Ni3SbI3 (Pm)

Ni3SbI3 was derived from Zn3SbI3 (Pm) by replacing Zn by Ni.

The geometry is from r2SCAN (VASP, 450 eV cutoff) under symmetry constraints. Values from PBEsol (VASP) and the machine-learned potential PET-OMat-S follow a separate relaxation.

Computing times, on virtual CPUs of a shared Intel Xeon server
Method | k-points | One run
r2SCAN (VASP) | 5×8×5 | not given
PBEsol (VASP) | 5×8×5 | not given
LAK (VASP) | 5×8×5 | not given
HSE06 (VASP) | 3×5×3 | not given
HSE12 (VASP) | 3×5×3 | not given
PET-OMat-S | n/a | under 1 s on 1 CPU
PBEsol+DMFT (w2dynamics) | 8×6×6 | 11 min on 16 CPUs
One run is the wall time to compute the 7-atom cell from scratch, at fixed geometry with those k-points, plus any analysis of its bands, orbitals and charges, which differs between methods. DMFT's k-points and times are for primitive cells, which can have fewer atoms, and one run covers its bands and all the iterations of its loop.

The properties listed below are for a state with no moment on Ni. The formation energy's elemental references include the I2 molecule. The density of states is a broadened average over interpolated bands, and can be 20% or more from the value at the Fermi level itself.

data_Ni3SbI3
_symmetry_space_group_name_H-M 'Pm'
_symmetry_Int_Tables_number 6
_cell_length_a 6.497
_cell_length_b 4.034
_cell_length_c 6.861
_cell_angle_alpha 90
_cell_angle_beta 97.21
_cell_angle_gamma 90
loop_
_atom_site_label
_atom_site_fract_x
_atom_site_fract_y
_atom_site_fract_z
Ni1 0.9268 0 0.0119
Ni2 0.5549 0 0.7849
Ni3 0.0221 0.5 0.499
Sb1 0.8936 0 0.6587
I1 0.3113 0 0.0592
I2 0.8007 0.5 0.1789
I3 0.4037 0.5 0.5914

Formation energy (eV/atom): r2SCAN gives −0.079, PBEsol gives −0.110, PET-OMat-S gives −0.050
Volume per atom (Å³): r2SCAN gives 25.49, PBEsol gives 23.85, PET-OMat-S gives 25.81
Bulk modulus (GPa): PET-OMat-S gives 37
Density of states at E_F (states/eV per atom): r2SCAN gives 0.95, PBEsol gives 0.84
Highest phonon at Γ (cm⁻¹): PBEsol gives 239, PET-OMat-S gives 236

It has no band gap in r2SCAN, and the states at the Fermi level are mainly Ni d. Dynamical mean-field theory (PBEsol+DMFT in w2dynamics; U = 8.9 eV and J = 0.93 eV on Ni d; a static U of 3 eV on I p and 2 eV on Sb p) describes the paramagnet at 600 K. Such results depend on U and J, and some true Mott insulators stay metals. The paramagnet is a metal whose quasiparticles are damped, so its mass enhancement is rough. It has a mass enhancement of 4.1 and unscreened d moments of up to 0.8 μB.

At 0 K, PBEsol finds no imaginary vibration at the zone centre.